SnHfSiGeO7 (P1)

This crystal was built from SnHfGe2O7 (C2) by replacing 50% of the Ge by Si in an ordered pattern.

We optimised the atoms and lattice with plane-wave r2SCAN in our DFT code. We then ran the hybrid HSE06 (VASP) on the result. For comparison we relaxed it with PBEsol (our DFT code).

Computing times, on virtual CPUs of a shared AMD EPYC server
Method | k-points | One run
r2SCAN (our DFT code) | 5×5×5 | 98 s on 1 CPU
PBEsol (our DFT code) | 5×5×5 | 55 s on 1 CPU
r2SCAN+D3(BJ)-ATM (our DFT code) | 5×5×5 | 75 s on 1 CPU
HSE06 (VASP) | 3×3×3 | not given
DD-RSH-CAM (VASP) | 3×3×3 | not given
HSE06+BSE (VASP) | 5×5×5 | not given
One run is the wall time to compute the 11-atom cell from scratch, at fixed geometry with those k-points, plus any analysis of its bands, orbitals and charges, which differs between methods. One run of DD-RSH-CAM (VASP) leaves out the run for its permittivity. The time of a method with +BSE in its name includes its semilocal bands and screening, but not the run whose gap it borrows.

The crystal is triclinic, P1 (No. 1), with a = 4.751 Å, b = 5.593 Å, c = 5.629 Å, α = 101.5°, β = 96.3°, γ = 96.9°. Its sites are O (0.528, 0.397, 0.636), (0.238, 0.950, 0.329), (0.726, 0.678, 0.071), (0.241, 0.326, 0.002), (0.775, 0.952, 0.649), (0.753, 0.174, 0.227), (0.241, 0.745, 0.843); Si (0.433, 0.533, 0.897); Ge (0.574, 0.107, 0.465); Sn (0.989, 0.615, 0.406); Hf (0.003, 0.000, 0.998). Hf has 6 O at 2.03 to 2.23 Å; Si has 4 O at 1.63 to 1.65 Å; Sn has 5 O at 2.23 to 2.54 Å.

Property | r2SCAN | HSE06 | PBEsol
Band gap (eV) | 3.38 | 4.14 | 2.95
Formation energy (eV/atom) | −2.536 | n/a | −2.405
Volume per atom (Å³) | 13.10 | n/a | 13.12
Mean static permittivity | 20.6 | n/a | 20.3
Bulk modulus (GPa) | n/a | n/a | 104
Harmonic-mean electron mass (m_e) | 1.301 | n/a | 1.411

In r2SCAN the valence edge is mainly O p and Sn s. The hybrid DD-RSH-CAM in the program VASP disagrees on the band gap, giving 5.18 eV. Excitons were added by the Bethe-Salpeter equation (HSE06+BSE, in VASP), on PBEsol bands moved rigidly to the gap of HSE06. The equation's k-mesh and limited bands can put its refractive index 5% off, or 10% near the absorption edge. HSE06's gap is often 1 to 3 eV too narrow in a wide-gap crystal, and about 1 eV in a thin film, which puts the excitons too low by as much, and an index up to 15% too high. In HSE06+BSE, the mean refractive index at 589 nm is 2.20.

At 0 K, r2SCAN finds no imaginary vibration at the zone centre.